Tetragonal LaYO2Te from first principles

The starting structure is a calculated one from the Alexandria database (agm004999382).

The geometry is from HSE06 (our DFT code, 420 eV cutoff) under symmetry constraints. Values from r2SCAN (our DFT code), the machine-learned potential SevenNet-0 and r2SCAN+rVV10 (our DFT code) follow a separate relaxation.

Computing times, on virtual CPUs of a shared AMD EPYC server
Method | k-points | One run
HSE06 (our DFT code) | 6×6×6 | 1.7 min on 2 CPUs
HSE06 (VASP) | 4×4×4 | not given
r2SCAN (our DFT code) | 6×6×6 | 40 s on 1 CPU
r2SCAN+rVV10 (our DFT code) | 6×6×6 | 22 s on 1 CPU
mTASK (VASP) | 6×6×6 | not given
r2SCANh (VASP) | 4×4×4 | not given
SevenNet-0 | n/a | under 1 s on 1 CPU
One run is the wall time to compute the 5-atom cell from scratch, at fixed geometry with those k-points, plus any analysis of its bands, orbitals and charges, which differs between methods. Semilocal runs correct the energies, forces and stresses of HSE06 (VASP) for a coarse k-mesh, and a single run's time leaves them out.

Spin-orbit coupling is left out of the properties listed below, though the crystal holds Te. A review of the runs doubts the harmonic-mean electron mass from HSE06 (our DFT code), as the result may have an error that comes from the set-up or the analysis.

The crystal is tetragonal (I4mm). Its primitive cell in extended XYZ format, in Å:
5
Lattice="-4.0122 0 0 0 -4.0122 0 -2.0061 2.0061 6.4173" pbc="T T T"
O -4.012 -2.006 1.245
O -2.006 0 1.245
Y -2.006 -2.006 2.266
Te -4.012 0 4.325
La -2.006 -2.006 6.414

La has 4 O at 2.36 and 4 Te at 3.52 Å.

At 0 K, PBEsol in our DFT code finds no imaginary vibration at the zone centre.

Property | HSE06 | r2SCAN | SevenNet-0 | r2SCAN+rVV10
Band gap (eV) | 2.25 | 2.01 | n/a | 2.01
Formation energy (eV/atom) | −3.155 | −3.267 | −3.005 | −3.309
Volume per atom (Å³) | 20.66 | 20.80 | 21.12 | 20.52
Bulk modulus (GPa) | n/a | n/a | 65 | n/a
Harmonic-mean electron mass (m_e) | 4.055 | 4.310 | n/a | 4.545
Harmonic-mean hole mass (m_e) | 0.46 | 0.50 | n/a | 0.49
Shear modulus (GPa) | n/a | n/a | 26 | n/a
Debye temperature from elasticity (K) | n/a | n/a | 249 | n/a
Highest TO phonon at Γ (cm⁻¹) | n/a | n/a | 405 | n/a

In HSE06 the gap is indirect. mTASK in the program VASP disagrees on the band gap, giving 2.89 eV.